Relaxed structures: LaNiGa3

In LaNiGa3, one La atom in 5 was replaced by Y or Ba. All runs used one cell of 25 atoms, in which the atoms and the lattice relaxed.

LaNiGa3 (I4mm), relaxed in BEEF-vdW (VASP):
{"group": "I4mm", "cell": {"a": 4.337, "c": 10.33}, "sites": [["Ga", "2a", 0, 0, 0.5911], ["Ga", "4b", 0, 0.5, 0.2536], ["La", "2a", 0, 0, 0.0011], ["Ni", "2a", 0, 0, 0.3604]]}

LaNiGa3 (I4mm), relaxed in HSE06 (our DFT code):
{"group": "I4mm", "cell": {"a": 4.295, "c": 10.213}, "sites": [["Ga", "2a", 0, 0, 0.59], ["Ga", "4b", 0, 0.5, 0.2545], ["La", "2a", 0, 0, 0.0022], ["Ni", "2a", 0, 0, 0.3584]]}

Y substituting for La in LaNiGa3 (I4mm), 1 in 5, relaxed in r2SCAN (our DFT code):
{"group": "I4", "cell": {"a": 9.519, "c": 10.182}, "sites": [["Ga", "2a", 0, 0, 0.5893], ["Ga", "4b", 0, 0.5, 0.2526], ["Ga", "8c", 0.0982, 0.8033, 0.7552], ["Ga", "8c", 0.0996, 0.2965, 0.0906], ["Ga", "8c", 0.1, 0.8005, 0.2529], ["La", "8c", 0.0998, 0.301, 0.5008], ["Ni", "2a", 0, 0, 0.3592], ["Ni", "8c", 0.0998, 0.2993, 0.8604], ["Y", "2a", 0, 0, 0.006]]}

Y substituting for La in LaNiGa3 (I4mm), 1 in 5, relaxed in PBEsol (our DFT code):
{"group": "I4", "cell": {"a": 9.452, "c": 10.095}, "sites": [["Ga", "2a", 0, 0, 0.589], ["Ga", "4b", 0, 0.5, 0.2525], ["Ga", "8c", 0.0984, 0.803, 0.7548], ["Ga", "8c", 0.0997, 0.2967, 0.0907], ["Ga", "8c", 0.1, 0.8002, 0.2532], ["La", "8c", 0.0998, 0.301, 0.5007], ["Ni", "2a", 0, 0, 0.3593], ["Ni", "8c", 0.0997, 0.2994, 0.8607], ["Y", "2a", 0, 0, 0.0053]]}

Y substituting for La in LaNiGa3 (I4mm), 1 in 5, relaxed in BEEF-vdW (VASP):
{"group": "I4", "cell": {"a": 9.633, "c": 10.319}, "sites": [["Ga", "2a", 0, 0, 0.5894], ["Ga", "4b", 0, 0.5, 0.252], ["Ga", "8c", 0.0986, 0.803, 0.755], ["Ga", "8c", 0.0995, 0.2962, 0.0903], ["Ga", "8c", 0.1, 0.8004, 0.2531], ["La", "8c", 0.0997, 0.3009, 0.5006], ["Ni", "2a", 0, 0, 0.3601], ["Ni", "8c", 0.0996, 0.2996, 0.8609], ["Y", "2a", 0, 0, 0.0057]]}

Y substituting for La in LaNiGa3 (I4mm), 1 in 5, relaxed in HSE06 (our DFT code):
{"group": "I4", "cell": {"a": 9.541, "c": 10.199}, "sites": [["Ga", "2a", 0, 0, 0.5883], ["Ga", "4b", 0, 0.5, 0.2534], ["Ga", "8c", 0.0985, 0.8027, 0.7557], ["Ga", "8c", 0.0995, 0.2966, 0.0895], ["Ga", "8c", 0.1001, 0.8004, 0.2539], ["La", "8c", 0.0997, 0.3009, 0.5018], ["Ni", "2a", 0, 0, 0.3581], ["Ni", "8c", 0.0997, 0.2993, 0.8592], ["Y", "2a", 0, 0, 0.0059]]}

Ba substituting for La in LaNiGa3 (I4mm), 1 in 5, relaxed in r2SCAN (our DFT code):
{"group": "I4", "cell": {"a": 9.644, "c": 10.263}, "sites": [["Ba", "2a", 0, 0, 0.9922], ["Ga", "2a", 0, 0, 0.5964], ["Ga", "4b", 0, 0.5, 0.2542], ["Ga", "8c", 0.0986, 0.304, 0.091], ["Ga", "8c", 0.0994, 0.8012, 0.256], ["Ga", "8c", 0.103, 0.7938, 0.7514], ["La", "8c", 0.1006, 0.2981, 0.5023], ["Ni", "2a", 0, 0, 0.3647], ["Ni", "8c", 0.1007, 0.302, 0.8587]]}

Ba substituting for La in LaNiGa3 (I4mm), 1 in 5, relaxed in PBEsol (our DFT code):
{"group": "I4", "cell": {"a": 9.572, "c": 10.156}, "sites": [["Ba", "2a", 0, 0, 0.9926], ["Ga", "2a", 0, 0, 0.5967], ["Ga", "4b", 0, 0.5, 0.2541], ["Ga", "8c", 0.0984, 0.3035, 0.0905], ["Ga", "8c", 0.0995, 0.8014, 0.2557], ["Ga", "8c", 0.1029, 0.7941, 0.7517], ["La", "8c", 0.1003, 0.2979, 0.5023], ["Ni", "2a", 0, 0, 0.3653], ["Ni", "8c", 0.1006, 0.3018, 0.8588]]}

Ba substituting for La in LaNiGa3 (I4mm), 1 in 5, relaxed in BEEF-vdW (VASP):
{"group": "I4", "cell": {"a": 9.773, "c": 10.387}, "sites": [["Ba", "2a", 0, 0, 0.9934], ["Ga", "2a", 0, 0, 0.5959], ["Ga", "4b", 0, 0.5, 0.2544], ["Ga", "8c", 0.0983, 0.3044, 0.0906], ["Ga", "8c", 0.0996, 0.8007, 0.2559], ["Ga", "8c", 0.103, 0.7941, 0.7513], ["La", "8c", 0.1005, 0.2977, 0.5019], ["Ni", "2a", 0, 0, 0.3648], ["Ni", "8c", 0.1003, 0.3017, 0.8592]]}

Ba substituting for La in LaNiGa3 (I4mm), 1 in 5, relaxed in HSE06 (our DFT code):
{"group": "I4", "cell": {"a": 9.665, "c": 10.284}, "sites": [["Ba", "2a", 0, 0, 0.992], ["Ga", "2a", 0, 0, 0.5959], ["Ga", "4b", 0, 0.5, 0.2554], ["Ga", "8c", 0.0981, 0.3043, 0.0895], ["Ga", "8c", 0.0992, 0.8015, 0.2568], ["Ga", "8c", 0.1031, 0.7933, 0.7518], ["La", "8c", 0.1005, 0.2977, 0.5036], ["Ni", "2a", 0, 0, 0.3642], ["Ni", "8c", 0.1008, 0.3015, 0.8573]]}
